Trigonal Hg2Cd3S3Te2 from first principles

Hg2Cd3S3Te2 was modelled from Mg2Cd3S3Te2 (R3m; itself made from CdS by substitution) by replacing Mg by Hg.

Our DFT code relaxed the cell in r2SCAN, with our DFT code's soft PAW datasets, plane waves to 500 eV, Gaussian smearing of 0.02 eV. A copy was also relaxed with PBEsol (our DFT code) and the machine-learned potential PET-OMAD-S.

Computing times, on virtual CPUs of a shared AMD EPYC server
Method | k-points | One run
r2SCAN (our DFT code) | 7×7×7 | 3.6 min on 1 CPU
PBEsol (our DFT code) | 7×7×7 | 2.3 min on 1 CPU
revTPSS (VASP) | 7×7×7 | not given
TASK (VASP) | 7×7×7 | not given
SCAN0 (VASP) | 4×4×4 | not given
HSE06 (VASP) | 4×4×4 | not given
PET-OMAD-S | n/a | under 1 s on 1 CPU
One run is the wall time to compute the 10-atom cell from scratch, at fixed geometry with those k-points, plus any analysis of its bands, orbitals and charges, which differs between methods.

The formation energy's elemental references include the S8 molecule.

{"space_group": "R3m (No. 160, hexagonal axes)", "abc_angstrom": [4.354, 4.354, 53.544], "angles": [90, 90, 120], "sites": [["Hg", "3a", 0, 0, 0.003], ["Hg", "3a", 0, 0, 0.3979], ["S", "3a", 0, 0, 0.0503], ["S", "3a", 0, 0, 0.8533], ["S", "3a", 0, 0, 0.2475], ["Cd", "3a", 0, 0, 0.8059], ["Cd", "3a", 0, 0, 0.1998], ["Cd", "3a", 0, 0, 0.5942], ["Te", "3a", 0, 0, 0.4508], ["Te", "3a", 0, 0, 0.6473]]}

At 0 K, PBEsol finds no imaginary vibration at the zone centre, though PET-OMAD-S finds a vibration that is very soft or unstable.

Property | Method and value
Formation energy (eV/atom) | r2SCAN gives −0.479, PBEsol gives −0.357, PET-OMAD-S gives −0.350
Volume per atom (Å³) | r2SCAN gives 29.30, PBEsol gives 28.48, PET-OMAD-S gives 28.49
Bulk modulus (GPa) | r2SCAN gives 49, PBEsol gives 50
Shear modulus (GPa) | r2SCAN gives 14, PBEsol gives 15

It has no band gap in r2SCAN. SCAN0 typically makes a semiconductor's gap 0.7 eV too wide. The hybrid SCAN0 in the program VASP disagrees on the band gap, giving 0.57 eV.